Relaxed structures: Rh5Zn4Si

Films of Rh5Zn4Si with (110) faces were cut to different thicknesses. Each has the bulk's composition, and bare surfaces. Indices refer to the conventional cell of the ordered crystal (P4/mmm). The in-plane lattice was held at the bulk's, and all atoms relaxed.

Rh5Zn4Si (P4/mmm), relaxed in PBEsol:
{"group": "P4/mmm", "cell": {"a": 2.943, "c": 14.979}, "sites": [["Rh", "1a", 0, 0, 0], ["Rh", "2g", 0, 0, 0.2012], ["Rh", "2g", 0, 0, 0.4084], ["Si", "1d", 0.5, 0.5, 0.5], ["Zn", "2h", 0.5, 0.5, 0.1004], ["Zn", "2h", 0.5, 0.5, 0.2982]]}

The (110) surface of Rh5Zn4Si (P4/mmm), 4.2 Å film, relaxed in r2SCAN:
20
Lattice="15.0383 0 0 0 4.1764 0 0 0 15.0808" pbc="T T F"
Zn 1.511 0 6.329
Zn 13.527 0 6.329
Zn 4.498 0 6.402
Zn 10.54 0 6.402
Si 7.519 0 6.579
Rh 0 2.088 6.648
Rh 3.004 2.088 6.627
Rh 6.13 2.088 6.554
Rh 8.908 2.088 6.554
Rh 12.034 2.088 6.627
Rh 0 0 8.433
Rh 3.004 0 8.454
Rh 6.13 0 8.526
Rh 8.908 0 8.526
Rh 12.034 0 8.454
Si 7.519 2.088 8.502
Zn 4.498 2.088 8.679
Zn 10.54 2.088 8.679
Zn 1.511 2.088 8.752
Zn 13.527 2.088 8.752

The (110) surface of Rh5Zn4Si (P4/mmm), 4.2 Å film, relaxed in PBEsol:
20
Lattice="14.9787 0 0 0 4.1625 0 0 0 15.0808" pbc="T T F"
Zn 1.508 0 6.306
Zn 13.471 0 6.306
Zn 4.494 0 6.377
Zn 10.485 0 6.377
Si 7.489 0 6.562
Rh 6.104 2.081 6.562
Rh 8.875 2.081 6.562
Rh 0 2.081 6.674
Rh 2.995 2.081 6.657
Rh 11.983 2.081 6.657
Rh 0 0 8.407
Rh 2.995 0 8.424
Rh 11.983 0 8.424
Rh 6.104 0 8.518
Rh 8.875 0 8.518
Si 7.489 2.081 8.519
Zn 4.494 2.081 8.703
Zn 10.485 2.081 8.703
Zn 1.508 2.081 8.775
Zn 13.471 2.081 8.775

The (110) surface of Rh5Zn4Si (P4/mmm), 6.2 Å film, relaxed in r2SCAN:
30
Lattice="15.0383 0 0 0 4.1764 0 0 0 17.1616" pbc="T T F"
Zn 1.494 0 6.41
Zn 4.472 0 6.443
Zn 10.566 0 6.443
Zn 13.544 0 6.41
Si 7.519 0 6.543
Rh 0 2.088 6.532
Rh 3.007 2.088 6.56
Rh 6.146 2.088 6.614
Rh 8.893 2.088 6.614
Rh 12.031 2.088 6.56
Rh 0 0 8.581
Rh 3.002 0 8.581
Rh 6.115 0 8.581
Rh 8.923 0 8.581
Rh 12.036 0 8.581
Zn 1.487 2.088 8.581
Zn 4.496 2.088 8.581
Si 7.519 2.088 8.581
Zn 10.543 2.088 8.581
Zn 13.551 2.088 8.581
Rh 6.146 2.088 10.548
Rh 8.893 2.088 10.548
Si 7.519 0 10.618
Rh 0 2.088 10.63
Rh 3.007 2.088 10.602
Rh 12.031 2.088 10.602
Zn 4.472 0 10.719
Zn 10.566 0 10.719
Zn 1.494 0 10.751
Zn 13.544 0 10.751

The (110) surface of Rh5Zn4Si (P4/mmm), 6.2 Å film, relaxed in PBEsol:
30
Lattice="14.9787 0 0 0 4.1625 0 0 0 17.1616" pbc="T T F"
Zn 1.491 0 6.414
Zn 4.461 0 6.435
Zn 10.517 0 6.435
Zn 13.487 0 6.414
Si 7.489 0 6.535
Rh 0 2.081 6.546
Rh 2.997 2.081 6.574
Rh 6.118 2.081 6.617
Rh 8.86 2.081 6.617
Rh 11.982 2.081 6.574
Rh 0 0 8.581
Rh 3 0 8.581
Rh 6.09 0 8.581
Rh 8.889 0 8.581
Rh 11.979 0 8.581
Zn 1.484 2.081 8.581
Zn 4.486 2.081 8.581
Si 7.489 2.081 8.581
Zn 10.493 2.081 8.581
Zn 13.495 2.081 8.581
Rh 6.118 2.081 10.545
Rh 8.86 2.081 10.545
Si 7.489 0 10.627
Rh 0 2.081 10.615
Rh 2.997 2.081 10.587
Rh 11.982 2.081 10.587
Zn 1.491 0 10.748
Zn 4.461 0 10.727
Zn 10.517 0 10.727
Zn 13.487 0 10.748

The (110) surface of Rh5Zn4Si (P4/mmm), 8.3 Å film, relaxed in r2SCAN:
40
Lattice="15.0383 0 0 0 4.1764 0 0 0 19.2424" pbc="T T F"
Zn 1.501 0 6.405
Zn 4.5 0 6.432
Zn 10.538 0 6.432
Zn 13.537 0 6.405
Si 7.519 0 6.544
Rh 0 2.088 6.534
Rh 3.007 2.088 6.541
Rh 12.031 2.088 6.541
Rh 6.141 2.088 6.624
Rh 8.898 2.088 6.624
Rh 0 0 8.543
Rh 3.027 0 8.559
Rh 6.133 0 8.627
Rh 8.905 0 8.627
Rh 12.011 0 8.559
Zn 1.501 2.088 8.6
Zn 4.479 2.088 8.579
Si 7.519 2.088 8.581
Zn 10.559 2.088 8.579
Zn 13.537 2.088 8.6
Zn 1.501 0 10.642
Zn 13.537 0 10.642
Rh 6.133 2.088 10.616
Rh 8.905 2.088 10.616
Zn 4.479 0 10.663
Si 7.519 0 10.662
Zn 10.559 0 10.663
Rh 0 2.088 10.699
Rh 3.027 2.088 10.683
Rh 12.011 2.088 10.683
Rh 6.141 0 12.618
Rh 8.898 0 12.618
Rh 0 0 12.708
Rh 3.007 0 12.702
Rh 12.031 0 12.702
Si 7.519 2.088 12.699
Zn 1.501 2.088 12.838
Zn 4.5 2.088 12.81
Zn 10.538 2.088 12.81
Zn 13.537 2.088 12.838

The (110) surface of Rh5Zn4Si (P4/mmm), 8.3 Å film, relaxed in PBEsol:
40
Lattice="14.9787 0 0 0 4.1625 0 0 0 19.2424" pbc="T T F"
Zn 1.498 0 6.4
Zn 4.489 0 6.421
Zn 10.49 0 6.421
Zn 13.481 0 6.4
Si 7.489 0 6.532
Rh 0 2.081 6.567
Rh 2.994 2.081 6.567
Rh 6.113 2.081 6.633
Rh 8.866 2.081 6.633
Rh 11.985 2.081 6.567
Rh 0 0 8.536
Rh 3.021 0 8.552
Rh 6.105 0 8.625
Rh 8.873 0 8.625
Rh 11.958 0 8.552
Zn 1.499 2.081 8.62
Zn 4.469 2.081 8.591
Si 7.489 2.081 8.588
Zn 10.51 2.081 8.591
Zn 13.48 2.081 8.62
Zn 1.499 0 10.622
Zn 13.48 0 10.622
Rh 6.105 2.081 10.618
Rh 8.873 2.081 10.618
Zn 4.469 0 10.651
Si 7.489 0 10.654
Zn 10.51 0 10.651
Rh 0 2.081 10.707
Rh 3.021 2.081 10.69
Rh 11.958 2.081 10.69
Rh 6.113 0 12.609
Rh 8.866 0 12.609
Rh 0 0 12.675
Rh 2.994 0 12.676
Rh 11.985 0 12.676
Si 7.489 2.081 12.71
Zn 1.498 2.081 12.842
Zn 4.489 2.081 12.821
Zn 10.49 2.081 12.821
Zn 13.481 2.081 12.842
